Relaxed structures: TaNb2Mo2W6

Biaxial strain was applied to TaNb2Mo2W6 in the (100) plane. Positive strain is tensile. Indices refer to the conventional cell of the ordered crystal (Cm). The atoms and the rest of the lattice relaxed, so that the only stress is the imposed one.

TaNb2Mo2W6 (Cm), relaxed in HSE06:
{"group": "Cm", "cell": {"a": 16.262, "b": 3.179, "c": 7.145, "beta": 105.39}, "sites": [["Mo", "2a", 0.1365, 0.5, 0.1806], ["Mo", "2a", 0.4106, 0.5, 0.5477], ["Nb", "2a", 0.227, 0.5, 0.6403], ["Nb", "2a", 0.2725, 0, 0.3601], ["Ta", "2a", 0.0011, 0, 0.0018], ["W", "2a", 0.045, 0.5, 0.7216], ["W", "2a", 0.0894, 0, 0.4518], ["W", "2a", 0.1805, 0, 0.9108], ["W", "2a", 0.3195, 0.5, 0.0886], ["W", "2a", 0.364, 0, 0.8189], ["W", "2a", 0.4539, 0, 0.2778]]}

TaNb2Mo2W6 (Cm), -1% biaxial strain in the (100) plane, relaxed in r2SCAN:
{"group": "Cm", "cell": {"a": 16.417, "b": 3.156, "c": 7.092, "beta": 104.97}, "sites": [["Mo", "2a", 0.1362, 0.5, 0.1803], ["Mo", "2a", 0.4106, 0.5, 0.5477], ["Nb", "2a", 0.227, 0.5, 0.6399], ["Nb", "2a", 0.2726, 0, 0.3606], ["Ta", "2a", 0.0008, 0, 0.0013], ["W", "2a", 0.0452, 0.5, 0.7222], ["W", "2a", 0.0893, 0, 0.4519], ["W", "2a", 0.1805, 0, 0.9105], ["W", "2a", 0.3195, 0.5, 0.0888], ["W", "2a", 0.3642, 0, 0.8195], ["W", "2a", 0.454, 0, 0.2772]]}

TaNb2Mo2W6 (Cm), -1% biaxial strain in the (100) plane, relaxed in PBEsol:
{"group": "Cm", "cell": {"a": 16.328, "b": 3.139, "c": 7.045, "beta": 104.92}, "sites": [["Mo", "2a", 0.1363, 0.5, 0.1804], ["Mo", "2a", 0.4104, 0.5, 0.5474], ["Nb", "2a", 0.2271, 0.5, 0.6393], ["Nb", "2a", 0.2726, 0, 0.361], ["Ta", "2a", 0.0008, 0, 0.0012], ["W", "2a", 0.0452, 0.5, 0.7225], ["W", "2a", 0.0895, 0, 0.4521], ["W", "2a", 0.1807, 0, 0.9102], ["W", "2a", 0.3193, 0.5, 0.0894], ["W", "2a", 0.3641, 0, 0.8193], ["W", "2a", 0.4541, 0, 0.277]]}

TaNb2Mo2W6 (Cm), -1% biaxial strain in the (100) plane, relaxed in HSE06:
{"group": "Cm", "cell": {"a": 16.365, "b": 3.147, "c": 7.073, "beta": 105.01}, "sites": [["Mo", "2a", 0.1364, 0.5, 0.1806], ["Mo", "2a", 0.4106, 0.5, 0.5478], ["Nb", "2a", 0.227, 0.5, 0.6401], ["Nb", "2a", 0.2725, 0, 0.3603], ["Ta", "2a", 0.0011, 0, 0.0017], ["W", "2a", 0.0451, 0.5, 0.7216], ["W", "2a", 0.0895, 0, 0.4517], ["W", "2a", 0.1805, 0, 0.9109], ["W", "2a", 0.3196, 0.5, 0.0888], ["W", "2a", 0.364, 0, 0.8187], ["W", "2a", 0.4538, 0, 0.2779]]}

TaNb2Mo2W6 (Cm), -2% biaxial strain in the (100) plane, relaxed in r2SCAN:
{"group": "Cm", "cell": {"a": 16.536, "b": 3.124, "c": 7.02, "beta": 104.63}, "sites": [["Mo", "2a", 0.1362, 0.5, 0.1803], ["Mo", "2a", 0.4105, 0.5, 0.5477], ["Nb", "2a", 0.2269, 0.5, 0.6397], ["Nb", "2a", 0.2727, 0, 0.3608], ["Ta", "2a", 0.0008, 0, 0.0013], ["W", "2a", 0.0453, 0.5, 0.7222], ["W", "2a", 0.0893, 0, 0.4519], ["W", "2a", 0.1806, 0, 0.9107], ["W", "2a", 0.3195, 0.5, 0.0889], ["W", "2a", 0.3642, 0, 0.8193], ["W", "2a", 0.454, 0, 0.2773]]}

TaNb2Mo2W6 (Cm), -2% biaxial strain in the (100) plane, relaxed in PBEsol:
{"group": "Cm", "cell": {"a": 16.448, "b": 3.107, "c": 6.974, "beta": 104.6}, "sites": [["Mo", "2a", 0.1362, 0.5, 0.1804], ["Mo", "2a", 0.4103, 0.5, 0.5475], ["Nb", "2a", 0.227, 0.5, 0.6392], ["Nb", "2a", 0.2726, 0, 0.3612], ["Ta", "2a", 0.0008, 0, 0.0012], ["W", "2a", 0.0453, 0.5, 0.7225], ["W", "2a", 0.0896, 0, 0.452], ["W", "2a", 0.1807, 0, 0.9104], ["W", "2a", 0.3193, 0.5, 0.0894], ["W", "2a", 0.3641, 0, 0.8191], ["W", "2a", 0.454, 0, 0.2771]]}

TaNb2Mo2W6 (Cm), -2% biaxial strain in the (100) plane, relaxed in HSE06:
{"group": "Cm", "cell": {"a": 16.485, "b": 3.116, "c": 7.002, "beta": 104.65}, "sites": [["Mo", "2a", 0.0895, 0, 0.4523], ["Mo", "2a", 0.3636, 0, 0.8195], ["Nb", "2a", 0.2274, 0.5, 0.6394], ["Nb", "2a", 0.2731, 0, 0.3601], ["Ta", "2a", 0.4989, 0.5, 0.9984], ["W", "2a", 0.0462, 0.5, 0.7221], ["W", "2a", 0.136, 0.5, 0.1814], ["W", "2a", 0.1805, 0, 0.9111], ["W", "2a", 0.3194, 0.5, 0.0889], ["W", "2a", 0.4105, 0.5, 0.5484], ["W", "2a", 0.4548, 0, 0.2784]]}

TaNb2Mo2W6 (Cm), -3% biaxial strain in the (100) plane, relaxed in r2SCAN:
{"group": "Cm", "cell": {"a": 16.672, "b": 3.093, "c": 6.948, "beta": 104.31}, "sites": [["Mo", "2a", 0.1361, 0.5, 0.1803], ["Mo", "2a", 0.4105, 0.5, 0.5476], ["Nb", "2a", 0.2269, 0.5, 0.6396], ["Nb", "2a", 0.2727, 0, 0.361], ["Ta", "2a", 0.0008, 0, 0.0012], ["W", "2a", 0.0454, 0.5, 0.7222], ["W", "2a", 0.0894, 0, 0.4518], ["W", "2a", 0.1806, 0, 0.9109], ["W", "2a", 0.3195, 0.5, 0.0889], ["W", "2a", 0.3643, 0, 0.8191], ["W", "2a", 0.4539, 0, 0.2774]]}

TaNb2Mo2W6 (Cm), -3% biaxial strain in the (100) plane, relaxed in PBEsol:
{"group": "Cm", "cell": {"a": 16.583, "b": 3.076, "c": 6.903, "beta": 104.32}, "sites": [["Mo", "2a", 0.1362, 0.5, 0.1803], ["Mo", "2a", 0.4102, 0.5, 0.5475], ["Nb", "2a", 0.227, 0.5, 0.6391], ["Nb", "2a", 0.2726, 0, 0.3614], ["Ta", "2a", 0.0007, 0, 0.0011], ["W", "2a", 0.0454, 0.5, 0.7224], ["W", "2a", 0.0897, 0, 0.4519], ["W", "2a", 0.1807, 0, 0.9106], ["W", "2a", 0.3194, 0.5, 0.0895], ["W", "2a", 0.3642, 0, 0.819], ["W", "2a", 0.4539, 0, 0.2773]]}

TaNb2Mo2W6 (Cm), -3% biaxial strain in the (100) plane, relaxed in HSE06:
{"group": "Cm", "cell": {"a": 16.628, "b": 3.084, "c": 6.93, "beta": 104.28}, "sites": [["Mo", "2a", 0.1363, 0.5, 0.1805], ["Mo", "2a", 0.4104, 0.5, 0.5477], ["Nb", "2a", 0.2268, 0.5, 0.6398], ["Nb", "2a", 0.2726, 0, 0.361], ["Ta", "2a", 0.001, 0, 0.0015], ["W", "2a", 0.0453, 0.5, 0.7216], ["W", "2a", 0.0896, 0, 0.4515], ["W", "2a", 0.1806, 0, 0.9112], ["W", "2a", 0.3195, 0.5, 0.0889], ["W", "2a", 0.3641, 0, 0.8184], ["W", "2a", 0.4537, 0, 0.278]]}

TaNb2Mo2W6 (Cm), -3% biaxial strain in the (100) plane, other dimensions held, relaxed in r2SCAN:
{"group": "Cm", "cell": {"a": 16.276, "b": 3.093, "c": 6.948, "beta": 104.93}, "sites": [["Mo", "2a", 0.1363, 0.5, 0.1804], ["Mo", "2a", 0.4103, 0.5, 0.5474], ["Nb", "2a", 0.2271, 0.5, 0.6391], ["Nb", "2a", 0.2726, 0, 0.3614], ["Ta", "2a", 0.0009, 0, 0.0014], ["W", "2a", 0.0452, 0.5, 0.7226], ["W", "2a", 0.0896, 0, 0.4521], ["W", "2a", 0.1807, 0, 0.9102], ["W", "2a", 0.3193, 0.5, 0.0895], ["W", "2a", 0.3641, 0, 0.8192], ["W", "2a", 0.454, 0, 0.2769]]}

TaNb2Mo2W6 (Cm), -3% biaxial strain in the (100) plane, other dimensions held, relaxed in PBEsol:
{"group": "Cm", "cell": {"a": 16.183, "b": 3.076, "c": 6.903, "beta": 104.88}, "sites": [["Mo", "2a", 0.1364, 0.5, 0.1804], ["Mo", "2a", 0.4101, 0.5, 0.5471], ["Nb", "2a", 0.2272, 0.5, 0.6387], ["Nb", "2a", 0.2725, 0, 0.3617], ["Ta", "2a", 0.0008, 0, 0.0013], ["W", "2a", 0.0451, 0.5, 0.7228], ["W", "2a", 0.0899, 0, 0.4522], ["W", "2a", 0.1808, 0, 0.91], ["W", "2a", 0.3191, 0.5, 0.0899], ["W", "2a", 0.3641, 0, 0.819], ["W", "2a", 0.4541, 0, 0.2768]]}

TaNb2Mo2W6 (Cm), -3% biaxial strain in the (100) plane, other dimensions held, relaxed in HSE06:
{"group": "Cm", "cell": {"a": 16.23, "b": 3.084, "c": 6.93, "beta": 104.95}, "sites": [["Mo", "2a", 0.1365, 0.5, 0.1806], ["Mo", "2a", 0.4103, 0.5, 0.5474], ["Nb", "2a", 0.2271, 0.5, 0.6394], ["Nb", "2a", 0.2724, 0, 0.3612], ["Ta", "2a", 0.0011, 0, 0.0017], ["W", "2a", 0.045, 0.5, 0.722], ["W", "2a", 0.0898, 0, 0.4518], ["W", "2a", 0.1807, 0, 0.9105], ["W", "2a", 0.3193, 0.5, 0.0894], ["W", "2a", 0.364, 0, 0.8185], ["W", "2a", 0.4538, 0, 0.2775]]}
